Relaxed structures: In3AlP2As2

In In3AlP2As2, every P atom was replaced by N or Sb. Each began in the structure of In3AlP2As2, and the atoms and the lattice relaxed within its symmetry.

In3AlP2As2 (P3m1), relaxed in r2SCAN (our DFT code):
{"group": "P3m1", "cell": {"a": 4.156, "c": 13.725}, "sites": [["Al", "1a", 0, 0, 0.2438], ["As", "1a", 0, 0, 0.4229], ["As", "1c", "2/3", "1/3", 0.6861], ["In", "1a", 0, 0, 0.7575], ["In", "1c", "2/3", "1/3", 0.0073], ["In", "1c", "2/3", "1/3", 0.4945], ["P", "1a", 0, 0, 0.9437], ["P", "1c", "2/3", "1/3", 0.1951]]}

In3AlP2As2 (P3m1), relaxed in PBEsol (our DFT code):
{"group": "P3m1", "cell": {"a": 4.142, "c": 13.661}, "sites": [["Al", "1a", 0, 0, 0.2429], ["As", "1a", 0, 0, 0.4228], ["As", "1c", "2/3", "1/3", 0.6864], ["In", "1a", 0, 0, 0.7579], ["In", "1c", "2/3", "1/3", 0.0073], ["In", "1c", "2/3", "1/3", 0.4946], ["P", "1a", 0, 0, 0.9441], ["P", "1c", "2/3", "1/3", 0.195]]}

In3AlP2As2 (P3m1), relaxed in optB86b-vdW (VASP):
{"group": "P3m1", "cell": {"a": 4.168, "c": 13.79}, "sites": [["Al", "1a", 0, 0, 0.2429], ["As", "1a", 0, 0, 0.4222], ["As", "1c", "2/3", "1/3", 0.6862], ["In", "1a", 0, 0, 0.7582], ["In", "1c", "2/3", "1/3", 0.0077], ["In", "1c", "2/3", "1/3", 0.4946], ["P", "1a", 0, 0, 0.9441], ["P", "1c", "2/3", "1/3", 0.1951]]}

In3AlP2As2 (P3m1), relaxed in MS0 (VASP):
{"group": "P3m1", "cell": {"a": 4.158, "c": 13.765}, "sites": [["Al", "1a", 0, 0, 0.244], ["As", "1a", 0, 0, 0.4233], ["As", "1c", "2/3", "1/3", 0.6861], ["In", "1a", 0, 0, 0.7571], ["In", "1c", "2/3", "1/3", 0.0073], ["In", "1c", "2/3", "1/3", 0.4946], ["P", "1a", 0, 0, 0.9435], ["P", "1c", "2/3", "1/3", 0.1951]]}

In3AlP2As2 (P3m1), relaxed in LAK (VASP):
{"group": "P3m1", "cell": {"a": 4.21, "c": 13.915}, "sites": [["Al", "1a", 0, 0, 0.2443], ["As", "1a", 0, 0, 0.4226], ["As", "1c", "2/3", "1/3", 0.6864], ["In", "1a", 0, 0, 0.7575], ["In", "1c", "2/3", "1/3", 0.0071], ["In", "1c", "2/3", "1/3", 0.4942], ["P", "1a", 0, 0, 0.9438], ["P", "1c", "2/3", "1/3", 0.1951]]}

In3AlP2As2 (P3m1), relaxed in PBE0 (our DFT code):
{"group": "P3m1", "cell": {"a": 4.153, "c": 13.699}, "sites": [["Al", "1a", 0, 0, 0.2435], ["As", "1a", 0, 0, 0.4231], ["As", "1c", "2/3", "1/3", 0.6864], ["In", "1a", 0, 0, 0.7576], ["In", "1c", "2/3", "1/3", 0.0072], ["In", "1c", "2/3", "1/3", 0.4945], ["P", "1a", 0, 0, 0.9439], ["P", "1c", "2/3", "1/3", 0.1948]]}

In3AlP2As2 (P3m1), relaxed in PBEsol+D3(BJ) (SIESTA):
{"group": "P3m1", "cell": {"a": 4.124, "c": 13.624}, "sites": [["Al", "1a", 0, 0, 0.2422], ["As", "1a", 0, 0, 0.4221], ["As", "1c", "2/3", "1/3", 0.6862], ["In", "1a", 0, 0, 0.7584], ["In", "1c", "2/3", "1/3", 0.0078], ["In", "1c", "2/3", "1/3", 0.4947], ["P", "1a", 0, 0, 0.9444], ["P", "1c", "2/3", "1/3", 0.1952]]}

In3AlN2As2 (P3m1), unstable to distortion according to a learned potential, relaxed in r2SCAN (our DFT code):
{"group": "P3m1", "cell": {"a": 3.79, "c": 12.831}, "sites": [["Al", "1a", 0, 0, 0.2084], ["As", "1a", 0, 0, 0.4], ["As", "1c", "2/3", "1/3", 0.6985], ["In", "1a", 0, 0, 0.7962], ["In", "1c", "2/3", "1/3", 0.0083], ["In", "1c", "2/3", "1/3", 0.4969], ["N", "1a", 0, 0, 0.9652], ["N", "1c", "2/3", "1/3", 0.1776]]}

In3AlN2As2 (P3m1), unstable to distortion according to a learned potential, relaxed in PBEsol (our DFT code):
{"group": "P3m1", "cell": {"a": 3.747, "c": 12.933}, "sites": [["Al", "1a", 0, 0, 0.2055], ["As", "1a", 0, 0, 0.3981], ["As", "1c", "2/3", "1/3", 0.6975], ["In", "1a", 0, 0, 0.7992], ["In", "1c", "2/3", "1/3", 0.0088], ["In", "1c", "2/3", "1/3", 0.4987], ["N", "1a", 0, 0, 0.9654], ["N", "1c", "2/3", "1/3", 0.1777]]}

In3AlN2As2 (P3m1), unstable to distortion according to a learned potential, relaxed in MS0 (VASP):
{"group": "P3m1", "cell": {"a": 3.791, "c": 12.854}, "sites": [["Al", "1a", 0, 0, 0.2079], ["As", "1a", 0, 0, 0.4001], ["As", "1c", "2/3", "1/3", 0.6981], ["In", "1a", 0, 0, 0.7962], ["In", "1c", "2/3", "1/3", 0.0084], ["In", "1c", "2/3", "1/3", 0.4967], ["N", "1a", 0, 0, 0.9654], ["N", "1c", "2/3", "1/3", 0.1782]]}

In3AlN2As2 (P3m1), unstable to distortion according to a learned potential, relaxed in HSE06 (VASP):
{"group": "P3m1", "cell": {"a": 3.781, "c": 12.826}, "sites": [["Al", "1a", 0, 0, 0.2083], ["As", "1a", 0, 0, 0.4002], ["As", "1c", "2/3", "1/3", 0.6985], ["In", "1a", 0, 0, 0.7962], ["In", "1c", "2/3", "1/3", 0.0085], ["In", "1c", "2/3", "1/3", 0.4972], ["N", "1a", 0, 0, 0.9647], ["N", "1c", "2/3", "1/3", 0.1773]]}

In3AlN2As2 (P3m1), unstable to distortion according to a learned potential, relaxed in PBEsol+D3(BJ) (SIESTA):
{"group": "P3m1", "cell": {"a": 3.73, "c": 12.934}, "sites": [["Al", "1a", 0, 0, 0.2052], ["As", "1a", 0, 0, 0.3969], ["As", "1c", "2/3", "1/3", 0.6968], ["In", "1a", 0, 0, 0.7994], ["In", "1c", "2/3", "1/3", 0.0094], ["In", "1c", "2/3", "1/3", 0.4986], ["N", "1a", 0, 0, 0.9659], ["N", "1c", "2/3", "1/3", 0.1786]]}

In3AlSb2As2 (P3m1), relaxed in r2SCAN (our DFT code):
{"group": "P3m1", "cell": {"a": 4.398, "c": 14.487}, "sites": [["Al", "1a", 0, 0, 0.2643], ["As", "1a", 0, 0, 0.435], ["As", "1c", "2/3", "1/3", 0.6777], ["In", "1a", 0, 0, 0.7363], ["In", "1c", "2/3", "1/3", 0.008], ["In", "1c", "2/3", "1/3", 0.4944], ["Sb", "1a", 0, 0, 0.9321], ["Sb", "1c", "2/3", "1/3", 0.2032]]}

In3AlSb2As2 (P3m1), relaxed in PBEsol (our DFT code):
{"group": "P3m1", "cell": {"a": 4.382, "c": 14.411}, "sites": [["Al", "1a", 0, 0, 0.264], ["As", "1a", 0, 0, 0.4354], ["As", "1c", "2/3", "1/3", 0.6781], ["In", "1a", 0, 0, 0.7361], ["In", "1c", "2/3", "1/3", 0.008], ["In", "1c", "2/3", "1/3", 0.4944], ["Sb", "1a", 0, 0, 0.932], ["Sb", "1c", "2/3", "1/3", 0.2031]]}

In3AlSb2As2 (P3m1), relaxed in optB86b-vdW (VASP):
{"group": "P3m1", "cell": {"a": 4.416, "c": 14.552}, "sites": [["Al", "1a", 0, 0, 0.264], ["As", "1a", 0, 0, 0.4348], ["As", "1c", "2/3", "1/3", 0.6779], ["In", "1a", 0, 0, 0.7363], ["In", "1c", "2/3", "1/3", 0.0083], ["In", "1c", "2/3", "1/3", 0.4944], ["Sb", "1a", 0, 0, 0.932], ["Sb", "1c", "2/3", "1/3", 0.2032]]}

In3AlSb2As2 (P3m1), relaxed in MS0 (VASP):
{"group": "P3m1", "cell": {"a": 4.398, "c": 14.483}, "sites": [["Al", "1a", 0, 0, 0.2638], ["As", "1a", 0, 0, 0.4349], ["As", "1c", "2/3", "1/3", 0.6782], ["In", "1a", 0, 0, 0.7371], ["In", "1c", "2/3", "1/3", 0.0077], ["In", "1c", "2/3", "1/3", 0.4946], ["Sb", "1a", 0, 0, 0.9325], ["Sb", "1c", "2/3", "1/3", 0.2023]]}

In3AlSb2As2 (P3m1), relaxed in LAK (VASP):
{"group": "P3m1", "cell": {"a": 4.475, "c": 14.759}, "sites": [["Al", "1a", 0, 0, 0.2651], ["As", "1a", 0, 0, 0.4341], ["As", "1c", "2/3", "1/3", 0.6768], ["In", "1a", 0, 0, 0.736], ["In", "1c", "2/3", "1/3", 0.0087], ["In", "1c", "2/3", "1/3", 0.4934], ["Sb", "1a", 0, 0, 0.9325], ["Sb", "1c", "2/3", "1/3", 0.2044]]}

In3AlSb2As2 (P3m1), relaxed in PBE0 (our DFT code):
{"group": "P3m1", "cell": {"a": 4.391, "c": 14.43}, "sites": [["Al", "1a", 0, 0, 0.2635], ["As", "1a", 0, 0, 0.4351], ["As", "1c", "2/3", "1/3", 0.6782], ["In", "1a", 0, 0, 0.7371], ["In", "1c", "2/3", "1/3", 0.0072], ["In", "1c", "2/3", "1/3", 0.4945], ["Sb", "1a", 0, 0, 0.9327], ["Sb", "1c", "2/3", "1/3", 0.2027]]}

In3AlSb2As2 (P3m1), relaxed in HSE06 (VASP):
{"group": "P3m1", "cell": {"a": 4.394, "c": 14.433}, "sites": [["Al", "1a", 0, 0, 0.2636], ["As", "1a", 0, 0, 0.4351], ["As", "1c", "2/3", "1/3", 0.6781], ["In", "1a", 0, 0, 0.737], ["In", "1c", "2/3", "1/3", 0.0071], ["In", "1c", "2/3", "1/3", 0.4945], ["Sb", "1a", 0, 0, 0.9327], ["Sb", "1c", "2/3", "1/3", 0.2028]]}

In3AlSb2As2 (P3m1), relaxed in PBEsol+D3(BJ) (SIESTA):
{"group": "P3m1", "cell": {"a": 4.358, "c": 14.348}, "sites": [["Al", "1a", 0, 0, 0.2633], ["As", "1a", 0, 0, 0.4351], ["As", "1c", "2/3", "1/3", 0.6783], ["In", "1a", 0, 0, 0.7366], ["In", "1c", "2/3", "1/3", 0.0083], ["In", "1c", "2/3", "1/3", 0.4945], ["Sb", "1a", 0, 0, 0.9319], ["Sb", "1c", "2/3", "1/3", 0.203]]}
